Monoclinic RbTl7Mn2O6 from first principles

The starting structure is that of RbNa7Co2O6 (C2/m), with Co replaced by Mn, and Na replaced by Tl.

VASP relaxed the atoms and the lattice in PBE+U, with PBE PAW potentials (O, Mn_pv, Rb_sv, Tl_d), a 520 eV cutoff, Gaussian smearing of 0.05 eV, U = 3.9 eV on Mn d and 5×5×2 k-points along the computed cell's own vectors. r2SCAN was run once at that geometry, with no U, from the same starting spins. The spins are collinear and spin–orbit coupling is left out, so no moment has an orbital part. An atom's moment is the part within a sphere round it, so the atoms' moments needn't add up to the cell's. In a test, such moments on V to Ni lay typically 0.2 to 0.4 μB from measured ordered moments. In a test, a search of spin orders like the one below ended with antiparallel spins for three in four known antiferromagnets, and with parallel ones for seven in eight ferromagnets.

Computing times, on virtual CPUs of a shared server
Method | k-points | Work | Runs | Total CPU time
PBE+U (VASP) | 5×5×2 | 1 cell of 16 atoms, relaxed | 8 | 2.9 h
r2SCAN (VASP) | 5×5×2 | 1 cell of 16 atoms, fixed geometry | 1 | 59 min
A total includes any relaxation, mostly from another method's geometry, and further runs for band edges, spin states, other properties or references, whose cells and meshes can differ.

A machine-learned potential finds that the relaxed structure, once disturbed, distorts and gains about 74 meV per atom or more. The atoms moved far, or the cell changed much in shape, as it relaxed. So its bonds may not be those of the starting structure. The PBE+U formation energy is against the pure elements, each relaxed by the same method but with no U on Mn. It includes the fitted corrections of Wang et al. (2021) that the Materials Project uses: −0.687 eV for each O and −1.668 eV for each Mn. In a test on known compounds, such values lay typically 0.05 eV per atom from measured enthalpies, and over 0.18 in one case of ten. It doesn't show whether the crystal is stable against other compounds.

Property | Method and value
Net spin moment of the 16-atom cell | PBE+U gives 0.00 μB, r2SCAN gives 0.00 μB
Formation energy | PBE+U gives −0.978 eV/atom
Volume | PBE+U gives 22.33 Å³ per atom

In PBE+U the state given has antiparallel spins that cancel, and a gap at the computed k-points. Its spins started with sizes of 5 μB on Mn. The crystal was first relaxed from a start with parallel spins, and one other pattern of signs was then tried at that geometry. That lay 17 meV per atom of Mn below the first state, so it was relaxed in its turn and is the one given. The first had parallel spins, with a net moment of 10.00 μB for this cell. An order that wasn't tried may lie lower. The relaxation kept the symmetry of the atoms and their starting spins. Any distortions of under 0.02 Å were then averaged out.

The crystal is monoclinic (C2/m). Its 16-atom cell in JSON:
{"lattice_angstrom": [[5.5845, -2.5464, 0.619], [5.5845, 2.5464, 0.619], [0.9824, 0.0, 12.6686]], "species": ["O", "O", "O", "O", "O", "O", "Mn", "Mn", "Rb", "Tl", "Tl", "Tl", "Tl", "Tl", "Tl", "Tl"], "fractional": [[0.4061, 0.4061, 0.7547], [0.3075, 0.3075, 0.1754], [0.6925, 0.6925, 0.8246], [0.3574, 0.3574, 0.445], [0.5939, 0.5939, 0.2453], [0.6426, 0.6426, 0.555], [0.4106, 0.4106, 0.2892], [0.5894, 0.5894, 0.7108], [0.0, 0.0, 0.5], [0.0944, 0.0944, 0.1815], [0.2512, 0.2512, 0.6151], [0.7875, 0.7875, 0.1136], [0.7488, 0.7488, 0.3849], [0.9056, 0.9056, 0.8185], [0.2125, 0.2125, 0.8864], [0.5, 0.5, 0.0]]}

Spin moments in μB, in the same order of atoms:
PBE+U: −0.02 0.01 −0.01 0.01 0.02 −0.01 4.45 −4.45 0.00 0.01 −0.01 0.00 0.01 −0.01 0.00 0.00
r2SCAN: −0.04 0.04 −0.04 0.04 0.04 −0.04 4.27 −4.27 0.00 0.01 −0.02 0.01 0.01 −0.01 −0.01 0.00